Relaxed structures: Sr2CuSi2O7

In Sr2CuSi2O7, one Sr atom in 8 was replaced by K or La. All runs used one cell of 48 atoms, in which the atoms and the lattice relaxed.

Sr2CuSi2O7 (P-421m), spin-polarized, relaxed in r2SCAN+D3(BJ):
{"group": "P-42_1m", "cell": {"a": 8.1, "c": 5.022}, "sites": [["Cu", "2a", 0, 0, 0], ["O", "2c", 0, 0.5, 0.1518], ["O", "4e", 0.1351, 0.6351, 0.7186], ["O", "8f", 0.0809, 0.8072, 0.1796], ["Si", "4e", 0.1365, 0.6365, 0.0368], ["Sr", "4e", 0.166, 0.334, 0.5078]]}

Sr2CuSi2O7 (P-421m), spin-polarized, relaxed in r2SCANh:
{"group": "P-42_1m", "cell": {"a": 8.105, "c": 5.045}, "sites": [["Cu", "2a", 0, 0, 0], ["O", "2c", 0, 0.5, 0.1517], ["O", "4e", 0.1352, 0.6352, 0.7212], ["O", "8f", 0.0809, 0.807, 0.1786], ["Si", "4e", 0.1363, 0.6363, 0.0376], ["Sr", "4e", 0.1661, 0.3339, 0.5084]]}

K substituting for Sr in Sr2CuSi2O7 (P-421m), 1 in 8, spin-polarized, relaxed in r2SCAN:
48
Lattice="-8.0861 0.0768 -5.1266 -0.0768 8.0861 -5.1266 8.072 -0.0627 -5.1035" pbc="T T T"
Sr 1.253 5.37 -12.773
O -1.155 5.159 -11.63
O 3.27 5.534 -11.196
O 1.512 7.451 -11.124
O 4.027 7.987 -10.98
Si 2.88 6.917 -10.415
Si -5.205 7.033 -10.369
Cu -0.092 8.083 -10.302
Si 1.076 2.929 -10.075
Si -1.133 5.137 -10.031
O 0.678 1.511 -9.36
O 2.494 3.327 -9.36
O -0.023 4.027 -9.434
O -2.519 4.679 -9.301
O 5.462 4.739 -9.286
O -0.675 6.523 -9.301
O 7.275 6.552 -9.286
O -2.809 1.104 -8.831
O 2.901 6.814 -8.831
O -5.168 7.017 -8.769
Sr -2.761 6.765 -7.757
Sr 2.698 1.307 -7.696
Sr 5.25 6.764 -7.676
Sr -1.36 2.704 -7.628
Sr 6.72 2.675 -7.646
Sr 1.301 5.365 -7.628
O 1.027 2.978 -6.586
O -7.093 3.088 -6.555
O -1.214 5.218 -6.525
O 6.557 0.658 -6.07
O -1.643 0.519 -6.007
O 4.64 2.416 -5.998
O 3.486 5.648 -6.007
O -3.153 2.598 -5.884
O 1.407 7.158 -5.884
O -4.197 0.192 -5.809
Si 5.174 1.048 -5.289
Si -2.951 1.124 -5.243
Cu 4.008 4.02 -5.175
Cu -4.064 4.09 -5.243
Cu -0.085 8.069 -5.243
Si 1.008 2.997 -4.979
Si -1.218 5.222 -4.926
O -0.105 4.109 -4.386
O 0.485 1.623 -4.296
O 2.382 3.52 -4.296
O -2.936 1.086 -3.642
K 2.659 1.346 -2.683

K substituting for Sr in Sr2CuSi2O7 (P-421m), 1 in 8, spin-polarized, relaxed in PBEsol:
48
Lattice="-8.0772 0.0784 -5.105 -0.0784 8.0772 -5.105 8.0597 -0.0608 -5.0764" pbc="T T T"
Sr 1.244 5.371 -12.713
O -1.157 5.156 -11.597
O 3.253 5.518 -11.159
O 1.492 7.439 -11.088
O 4.015 7.983 -10.945
Si 2.867 6.905 -10.368
Si -5.202 7.023 -10.316
Cu -0.098 8.072 -10.238
Si 1.07 2.93 -10.042
Si -1.138 5.138 -9.992
O -0.028 4.027 -9.378
O 0.681 1.507 -9.316
O 2.492 3.319 -9.316
O -2.526 4.68 -9.247
O 5.448 4.744 -9.23
O -0.681 6.526 -9.247
O 7.255 6.551 -9.23
O -2.809 1.108 -8.775
O 2.892 6.809 -8.775
O -5.153 7.013 -8.708
Sr 2.695 1.304 -7.669
Sr -2.759 6.759 -7.715
Sr -1.359 2.705 -7.593
Sr 6.706 2.677 -7.608
Sr 1.294 5.359 -7.593
Sr 5.238 6.76 -7.643
O 1.022 2.978 -6.583
O -7.098 3.099 -6.555
O -1.206 5.205 -6.519
O 6.559 0.668 -6.054
O -1.644 0.5 -5.992
O 4.638 2.429 -5.983
O 3.5 5.644 -5.992
O -4.216 0.217 -5.793
O -3.107 2.615 -5.846
O 1.385 7.106 -5.846
Si 5.172 1.054 -5.263
Si -2.945 1.125 -5.211
Cu -4.058 4.087 -5.196
Cu -0.088 8.057 -5.196
Cu 4.005 4.019 -5.133
Si 1.005 2.994 -4.97
Si -1.218 5.217 -4.913
O -0.104 4.104 -4.353
O 0.482 1.615 -4.277
O 2.384 3.517 -4.277
O -2.935 1.075 -3.603
K 2.649 1.351 -2.68

K substituting for Sr in Sr2CuSi2O7 (P-421m), 1 in 8, spin-polarized, relaxed in r2SCAN+D3(BJ):
48
Lattice="-8.0604 0.0759 -5.1003 -0.0759 8.0604 -5.1003 8.0451 -0.0606 -5.0753" pbc="T T T"
Sr 1.242 5.359 -12.707
O -1.155 5.147 -11.572
O 3.255 5.516 -11.145
O 1.504 7.433 -11.072
O 4.015 7.962 -10.924
Si 2.867 6.896 -10.362
Si -5.189 7.01 -10.317
Cu -0.092 8.057 -10.239
Si 1.076 2.916 -10.024
Si -1.13 5.122 -9.975
O -0.021 4.013 -9.385
O 0.676 1.502 -9.306
O 2.49 3.316 -9.306
O -2.511 4.662 -9.242
O 5.44 4.726 -9.23
O -0.669 6.504 -9.242
O 7.251 6.537 -9.23
O -2.804 1.105 -8.78
O 2.888 6.796 -8.78
O -5.151 6.995 -8.719
Sr 2.69 1.302 -7.655
Sr -2.753 6.745 -7.714
Sr -1.35 2.695 -7.591
Sr 6.693 2.674 -7.607
Sr 1.297 5.342 -7.591
Sr 5.231 6.746 -7.634
O 1.028 2.964 -6.555
O -7.066 3.074 -6.53
O -1.21 5.202 -6.496
O -1.639 0.509 -5.979
O 6.536 0.662 -6.044
O 4.62 2.413 -5.972
O 3.483 5.631 -5.979
O -3.134 2.594 -5.858
O 1.399 7.126 -5.858
O -4.192 0.2 -5.782
Si 5.156 1.049 -5.262
Si -2.942 1.121 -5.216
Cu -4.051 4.077 -5.222
Cu -0.085 8.043 -5.222
Cu 3.996 4.009 -5.139
Si 1.007 2.985 -4.95
Si -1.216 5.208 -4.899
O -0.104 4.096 -4.362
O 0.482 1.615 -4.265
O 2.377 3.51 -4.265
O -2.927 1.082 -3.618
K 2.652 1.341 -2.671

K substituting for Sr in Sr2CuSi2O7 (P-421m), 1 in 8, spin-polarized, relaxed in r2SCANh:
48
Lattice="-8.0645 0.0796 -5.1229 -0.0796 8.0645 -5.1229 8.0503 -0.0654 -5.0995" pbc="T T T"
Sr 1.251 5.354 -12.763
O -1.157 5.15 -11.613
O 3.263 5.52 -11.187
O 1.502 7.425 -11.115
O 4.007 7.97 -10.972
Si 2.869 6.897 -10.411
Si -5.195 7.013 -10.367
Cu -0.094 8.061 -10.298
Si 1.069 2.924 -10.063
Si -1.135 5.127 -10.019
O 0.673 1.509 -9.353
O 2.483 3.319 -9.353
O -0.028 4.02 -9.426
O -2.518 4.673 -9.292
O 5.448 4.722 -9.279
O -0.681 6.511 -9.292
O 7.255 6.529 -9.279
O -2.802 1.104 -8.831
O 2.889 6.795 -8.831
O -5.157 6.998 -8.771
Sr 2.691 1.301 -7.696
Sr 5.232 6.745 -7.674
Sr -2.759 6.751 -7.747
Sr -1.361 2.699 -7.621
Sr 6.703 2.662 -7.64
Sr 1.293 5.354 -7.621
O 1.027 2.965 -6.573
O -7.077 3.084 -6.543
O -1.213 5.205 -6.514
O 6.537 0.65 -6.064
O -1.631 0.529 -6.003
O 4.632 2.411 -5.992
O 3.463 5.623 -6.003
O -3.156 2.59 -5.882
O 1.403 7.148 -5.882
O -4.173 0.18 -5.808
Si 5.16 1.044 -5.288
Si -2.941 1.123 -5.244
Cu 3.996 4.007 -5.176
Cu -4.056 4.081 -5.241
Cu -0.088 8.048 -5.241
Si 1.008 2.984 -4.97
Si -1.214 5.206 -4.919
O -0.103 4.095 -4.385
O 0.49 1.613 -4.289
O 2.379 3.503 -4.289
O -2.926 1.085 -3.648
K 2.653 1.339 -2.672

K substituting for Sr in Sr2CuSi2O7 (P-421m), 1 in 8, spin-polarized, relaxed in HSE06:
48
Lattice="-8.0919 0.0875 -5.1625 -0.0875 8.0919 -5.1625 8.0733 -0.0689 -5.1321" pbc="T T T"
Sr -2.88 6.882 -12.851
Sr 1.257 5.363 -12.845
O -1.13 5.132 -11.698
O 3.209 5.51 -11.256
O 1.532 7.508 -11.202
O 4.081 7.926 -11.057
Si 2.872 6.921 -10.495
Si -5.222 7.051 -10.433
Cu -4.089 4.11 -10.315
Cu -0.108 8.091 -10.315
Si 1.092 2.91 -10.131
Si -1.111 5.114 -10.098
O -0.001 4.003 -9.49
O 0.695 1.487 -9.417
O 2.515 3.307 -9.417
O -2.49 4.652 -9.374
O 5.438 4.804 -9.358
O -0.65 6.492 -9.374
O 7.202 6.569 -9.358
O -2.817 1.116 -8.909
O 2.886 6.82 -8.909
O -5.172 7.017 -8.833
Sr -2.761 6.763 -7.869
Sr 2.709 1.294 -7.712
Sr -1.368 2.689 -7.683
Sr 6.732 2.658 -7.682
Sr 1.313 5.37 -7.683
O 0.997 3.006 -6.633
O -7.072 3.07 -6.58
O -1.246 5.248 -6.576
O 6.584 0.705 -6.094
O -1.686 0.485 -6.042
O 4.586 2.383 -6.04
O 3.517 5.688 -6.042
O -3.114 2.63 -5.882
O 1.372 7.116 -5.882
O -4.262 0.26 -5.822
Si 5.173 1.043 -5.332
Si -2.961 1.132 -5.27
Cu -4.103 4.091 -5.292
Si 0.979 3.024 -5.026
Si -1.233 5.235 -4.988
O -0.137 4.14 -4.428
O 0.442 1.665 -4.346
O 2.337 3.56 -4.346
O -2.927 1.082 -3.67
K 2.644 1.358 -2.752
Cu -0.001 0.014 -0.13

La substituting for Sr in Sr2CuSi2O7 (P-421m), 1 in 8, spin-polarized, relaxed in r2SCAN:
48
Lattice="-8.1131 -0.0134 -5.0528 0.0134 8.1131 -5.0528 8.1208 0.0056 -5.0655" pbc="T T T"
Sr 1.402 5.393 -12.613
O -1.109 5.172 -11.526
O 3.528 5.669 -11.042
O 1.546 7.336 -11.014
O -3.842 7.905 -10.882
Si -5.154 7.02 -10.314
Si 2.972 7.01 -10.326
Cu 0.013 0.006 -10.057
Cu 4.057 4.05 -10.057
Si 1.089 2.974 -9.889
Si -1.144 5.207 -9.924
O -0.029 4.092 -9.372
O 0.594 1.619 -9.152
O 2.444 3.469 -9.152
O 5.708 4.63 -9.209
O -2.524 4.761 -9.195
O 7.56 6.481 -9.209
O -0.698 6.587 -9.195
O -2.997 1.066 -8.714
O -5.198 7.079 -8.718
O 2.997 7.06 -8.714
Sr 2.69 1.373 -7.669
Sr 5.485 6.705 -7.724
Sr -1.368 2.748 -7.575
Sr 6.783 2.675 -7.56
Sr 1.315 5.431 -7.575
Sr -2.708 6.771 -7.602
O -1.037 5.1 -6.459
O -6.972 2.909 -6.433
O 1.152 2.911 -6.419
O -3.669 2.352 -6.054
O 1.711 7.732 -6.054
O 6.507 0.549 -5.989
O 4.84 2.531 -5.961
O -1.508 0.903 -5.912
O 3.16 5.571 -5.912
O 3.961 0.102 -5.844
Si -2.97 1.104 -5.262
Si 5.166 1.105 -5.273
Cu -0.006 -0.003 -5.149
Cu 4.066 4.069 -5.149
Si -1.033 5.097 -4.858
Si 1.174 2.889 -4.825
O 0.07 3.993 -4.256
O 0.775 1.496 -4.071
O 2.567 3.288 -4.071
O -3.029 1.148 -3.665
La 2.739 1.324 -2.55

La substituting for Sr in Sr2CuSi2O7 (P-421m), 1 in 8, spin-polarized, relaxed in PBEsol:
48
Lattice="-8.0858 -0.0178 -5.034 0.0178 8.0858 -5.034 8.0923 0.0113 -5.0446" pbc="T T T"
O -1.108 5.16 -11.504
O 3.591 5.683 -11.013
O 1.5 7.212 -10.929
O -3.782 7.834 -10.835
Si -5.138 6.999 -10.257
Si 2.964 6.988 -10.267
Cu 0.011 0.001 -10.042
Cu 4.051 4.041 -10.042
Si 1.077 2.975 -9.875
Si -1.157 5.209 -9.895
O -0.04 4.092 -9.329
O 5.693 4.602 -9.173
O 7.554 6.462 -9.173
O 0.575 1.616 -9.129
O 2.436 3.477 -9.129
O -2.541 4.774 -9.149
O -0.722 6.593 -9.149
O -5.186 7.079 -8.653
O -2.973 1.036 -8.646
O 3.016 7.025 -8.646
Sr 2.667 1.385 -7.681
Sr 5.481 6.675 -7.724
Sr -1.36 2.745 -7.557
Sr 1.307 5.411 -7.557
Sr -2.708 6.76 -7.568
Sr -6.687 5.356 -7.528
O -1.017 5.069 -6.46
O -6.958 2.906 -6.446
O 1.155 2.897 -6.424
O 6.455 0.479 -5.98
O -3.701 2.33 -6.034
O 1.722 7.753 -6.034
O -1.478 0.975 -5.851
O 4.926 2.569 -5.895
O 3.077 5.53 -5.851
O 3.864 0.188 -5.807
Si -2.965 1.104 -5.223
Si 5.15 1.105 -5.233
Cu -0.014 -0.003 -5.134
Cu 4.055 4.066 -5.134
Si -1.016 5.068 -4.853
Si 1.192 2.86 -4.823
O 0.088 3.964 -4.23
O 0.805 1.46 -4.06
O 2.592 3.247 -4.06
O -3.045 1.152 -3.619
La 2.745 1.307 -2.55
Sr -1.322 2.653 -2.494

La substituting for Sr in Sr2CuSi2O7 (P-421m), 1 in 8, spin-polarized, relaxed in r2SCAN+D3(BJ):
48
Lattice="-8.0848 -0.0111 -5.0312 0.0111 8.0848 -5.0312 8.0916 0.0043 -5.0424" pbc="T T T"
O -1.106 5.154 -11.479
O 3.522 5.645 -11.003
O 1.535 7.3 -10.97
O -3.832 7.88 -10.834
Si -5.143 6.997 -10.27
Si 2.96 6.979 -10.282
Cu 0.012 0.005 -10.003
Cu 4.043 4.036 -10.003
Si -1.145 5.193 -9.879
Si 1.083 2.965 -9.843
O -0.033 4.081 -9.328
O 5.686 4.61 -9.157
O 7.534 6.458 -9.157
O 0.587 1.614 -9.104
O 2.434 3.461 -9.104
O -2.523 4.747 -9.149
O -0.699 6.571 -9.149
O -2.98 1.06 -8.672
O 2.988 7.028 -8.672
O -5.186 7.057 -8.676
Sr 5.462 6.682 -7.686
Sr 2.68 1.368 -7.634
Sr -2.704 6.752 -7.568
Sr -1.37 2.748 -7.544
Sr -6.693 5.361 -7.517
Sr 1.3 5.418 -7.544
O -6.948 2.9 -6.408
O 1.145 2.903 -6.398
O -1.04 5.088 -6.432
O 6.488 0.537 -5.972
O -3.657 2.351 -6.033
O 1.697 7.705 -6.033
O -1.501 0.905 -5.892
O 4.833 2.524 -5.939
O 3.143 5.549 -5.892
O 3.942 0.106 -5.818
Si 5.154 1.099 -5.251
Si -2.96 1.106 -5.239
Cu -0.007 -0.004 -5.139
Cu 4.052 4.055 -5.139
Si 1.171 2.877 -4.807
Si -1.033 5.081 -4.833
O 0.07 3.978 -4.237
O 0.772 1.486 -4.053
O 2.561 3.276 -4.053
O -3.02 1.149 -3.644
La 2.732 1.316 -2.541
Sr -1.324 2.656 -2.485

La substituting for Sr in Sr2CuSi2O7 (P-421m), 1 in 8, spin-polarized, relaxed in r2SCANh:
48
Lattice="-8.0975 -0.0129 -5.0516 0.0129 8.0975 -5.0516 8.1005 0.01 -5.0567" pbc="T T T"
Sr 1.393 5.39 -12.602
O -1.117 5.172 -11.509
O 3.527 5.677 -11.05
O 1.528 7.314 -10.99
O -3.836 7.891 -10.877
Si -5.147 7.009 -10.315
Si 2.963 7.001 -10.323
Cu 0.004 0.008 -10.05
Cu 4.047 4.051 -10.05
Si 1.079 2.976 -9.876
Si -1.149 5.204 -9.912
O -0.038 4.094 -9.365
O 5.701 4.619 -9.191
O -2.528 4.761 -9.189
O 7.547 6.465 -9.191
O -0.706 6.583 -9.189
O 0.582 1.628 -9.141
O 2.427 3.473 -9.141
O -2.989 1.06 -8.714
O 2.995 7.044 -8.714
O -5.198 7.073 -8.723
Sr 2.677 1.378 -7.677
Sr 5.473 6.692 -7.726
Sr -1.363 2.741 -7.568
Sr 6.763 2.676 -7.55
Sr 1.314 5.418 -7.568
Sr -2.707 6.762 -7.588
O -6.957 2.902 -6.426
O 1.152 2.903 -6.411
O -1.032 5.087 -6.445
O -3.657 2.342 -6.066
O 1.713 7.712 -6.066
O 6.476 0.541 -5.999
O -1.503 0.898 -5.897
O 4.838 2.54 -5.939
O 3.157 5.558 -5.897
O 3.928 0.127 -5.836
Si -2.967 1.105 -5.263
Si 5.151 1.105 -5.271
Cu -0.008 -0.001 -5.13
Cu 4.056 4.063 -5.13
Si 1.174 2.882 -4.823
Si -1.028 5.083 -4.847
O 0.075 3.98 -4.252
O 0.778 1.49 -4.076
O 2.566 3.277 -4.076
O -3.031 1.155 -3.671
La 2.739 1.316 -2.544

La substituting for Sr in Sr2CuSi2O7 (P-421m), 1 in 8, spin-polarized, relaxed in HSE06:
48
Lattice="-8.1224 -0.0184 -5.0835 0.0184 8.1224 -5.0835 8.122 0.0188 -5.0832" pbc="T T T"
Sr 1.39 5.43 -12.678
O -1.133 5.204 -11.576
O 3.568 5.743 -11.138
O 1.507 7.301 -11.015
O -3.811 7.881 -10.941
Si -5.152 7.032 -10.38
Si 2.972 7.039 -10.382
Cu -0.005 0.019 -10.122
Cu 4.051 4.075 -10.122
Si -1.162 5.232 -9.978
Si 1.069 3.001 -9.944
O -0.052 4.122 -9.425
O -2.547 4.8 -9.253
O -0.73 6.618 -9.253
O 0.571 1.654 -9.2
O 2.417 3.5 -9.2
O 5.739 4.622 -9.234
O 7.589 6.472 -9.234
O -2.993 1.051 -8.77
O -5.223 7.112 -8.787
O 3.02 7.063 -8.77
Sr 2.672 1.398 -7.765
Sr 5.506 6.705 -7.809
Sr -1.354 2.736 -7.609
Sr 6.762 2.699 -7.595
Sr 1.334 5.424 -7.609
Sr -2.715 6.785 -7.62
O -6.983 2.913 -6.469
O -1.015 5.085 -6.473
O 1.173 2.897 -6.444
O 6.45 0.521 -6.054
O -3.681 2.316 -6.128
O 1.755 7.751 -6.128
O 3.879 0.191 -5.858
O -1.49 0.923 -5.895
O 4.891 2.582 -5.932
O 3.147 5.561 -5.895
Si -2.98 1.1 -5.297
Si 5.154 1.117 -5.298
Cu -0.011 0.002 -5.123
Cu 4.069 4.081 -5.123
Si 1.192 2.878 -4.855
Si -1.012 5.082 -4.87
O 0.096 3.974 -4.273
O 0.806 1.479 -4.111
O 2.592 3.265 -4.111
O -3.06 1.171 -3.704
La 2.759 1.311 -2.552
